Ag2In5Sn (P4mm)

This crystal was built from Cu2In5Sn (Cmm2; itself made from In by substitution) by replacing Cu by Ag.

The geometry is from r2SCAN (VASP, 500 eV cutoff) under symmetry constraints. Values from PBEsol (GPAW) and the machine-learned potential PET-MAD-S 1.6 follow a separate relaxation.

Computing times, on virtual CPUs of a shared Intel Xeon server
Method | k-points | One run
r2SCAN (VASP) | 11×11×2 | not given
r2SCAN (GPAW) | 11×11×2 | 3.3 min on 8 CPUs
PBEsol (GPAW) | 11×11×2 | 96 s on 8 CPUs
revTPSS (VASP) | 11×11×2 | not given
PET-MAD-S 1.6 | n/a | under 1 s on 1 CPU
One run is the wall time to compute the 8-atom cell from scratch, at fixed geometry with those k-points, plus any analysis of its bands, orbitals and charges, which differs between methods.

The density of states is a broadened average over interpolated bands, and can be 20% or more from the value at the Fermi level itself. The k-mesh alone can make changes of about 3% in the density of states, so its trend here is hardly resolved.

Method | Formation energy (eV/atom) | Volume per atom (Å³) | Density of states within 0.4 eV of E_F (states/eV per atom)
r2SCAN | 0.034 | 23.62 | 0.37
PBEsol | −0.003 | 22.70 | 0.38
PET-MAD-S 1.6 | 0.022 | 23.24 | n/a

It has no band gap in r2SCAN.

At 0 K, PET-MAD-S 1.6 finds a vibration that is very soft or unstable. In r2SCAN it is unstable against its elements.

{"space_group": "P4mm (No. 99)", "abc_angstrom": [3.222, 3.222, 18.209], "angles": [90, 90, 90], "sites": [["Ag", "1b", 0.5, 0.5, 0.129], ["Ag", "1b", 0.5, 0.5, 0.6226], ["In", "1a", 0, 0, 0.2372], ["In", "1b", 0.5, 0.5, 0.3756], ["In", "1a", 0, 0, 0.5145], ["In", "1a", 0, 0, 0.7312], ["In", "1b", 0.5, 0.5, 0.8733], ["Sn", "1a", 0, 0, 0.0166]]}